Relaxed structures: LiAl

In LiAl, every Li atom was replaced by Cu, Ag, Cd or Au. Each began in the structure of LiAl, and the atoms and the lattice relaxed within its symmetry.

CuAl (Fd-3m), unstable to distortion according to a learned potential, relaxed in PBEsol (VASP):
{"group": "Fd-3m", "origin": 2, "cell": {"a": 5.99}, "sites": [["Al", "8b", 0.125, 0.125, 0.625], ["Cu", "8a", 0.125, 0.125, 0.125]]}

CdAl (Fd-3m), unstable to distortion according to a learned potential, relaxed in PBEsol (VASP):
{"group": "Fd-3m", "origin": 2, "cell": {"a": 6.813}, "sites": [["Al", "8b", 0.125, 0.125, 0.625], ["Cd", "8a", 0.125, 0.125, 0.125]]}

AuAl (Fd-3m), unstable to distortion according to a learned potential, relaxed in PBEsol (VASP):
{"group": "Fd-3m", "origin": 2, "cell": {"a": 6.453}, "sites": [["Al", "8b", 0.125, 0.125, 0.625], ["Au", "8a", 0.125, 0.125, 0.125]]}

AuAl (Fd-3m), held on the lattice of LiAl, relaxed in PBEsol (VASP):
{"group": "Fd-3m", "origin": 2, "cell": {"a": 6.321}, "sites": [["Al", "8b", 0.125, 0.125, 0.625], ["Au", "8a", 0.125, 0.125, 0.125]]}
